Crystal record: Al4GaNP4 (Imm2)

Al4GaNP4 was built from Ga5NP4 (Imm2; itself made from GaP by substitution) by replacing 80% of the Ga by Al in an ordered pattern.

r2SCAN: meta-GGA DFT (VASP), gave the structure
HSE06@PBE: hybrid DFT (GPAW), at the r2SCAN geometry

Computing times, on virtual CPUs of a shared Intel Xeon server
Method | k-points | One run
r2SCAN (VASP) | 7×7×7 | not given
SCAN (GPAW) | 7×7×7 | 31 min on 8 CPUs
HSE06@PBE (GPAW) | 4×4×4 | 15 min on 4 CPUs
One run is the wall time to compute the 10-atom cell from scratch, at fixed geometry with those k-points, plus any analysis of its bands, orbitals and charges, which differs between methods.

The formation energy's elemental references include orthorhombic P.

Property | r2SCAN | HSE06@PBE
Band gap (eV) | 0.92 | 1.34
Formation energy (eV/atom) | −0.695 | n/a
Volume per atom (Å³) | 18.22 | n/a
Harmonic-mean electron mass (m_e) | 0.243 | n/a

In r2SCAN the gap is indirect; the valence edge is mainly P p. PBEsol in the program Quantum ESPRESSO disagrees on the band gap, giving 0.45 eV. The tight-binding model GFN1-xTB disagrees on the volume per atom, giving 19.72 Å³.

At 0 K, the machine-learned potential PET-MAD-S 1.6 finds no imaginary vibration in a supercell of 80 atoms. Its r2SCAN energy of mixing from Ga5NP4 and Al5NP4 in the Imm2 structure is +24 meV/atom.

The crystal is orthorhombic (Imm2). Its primitive cell in JSON:
{"lattice_angstrom": [[-3.7382, 0.0, 0.0], [0.0, 0.0, -5.1959], [1.8691, -9.3818, -2.5979]], "species": ["N", "P", "P", "P", "P", "Al", "Al", "Al", "Al", "Ga"], "fractional": [[0.0, 0.2323, 0.0], [0.8072, 0.4423, 0.6145], [0.1928, 0.0567, 0.3855], [0.5934, 0.6557, 0.1869], [0.4066, 0.8426, 0.8131], [0.0827, 0.9399, 0.1654], [0.9173, 0.1053, 0.8346], [0.2994, 0.7152, 0.5989], [0.7006, 0.3141, 0.4011], [0.5, 0.4459, 0.0]]}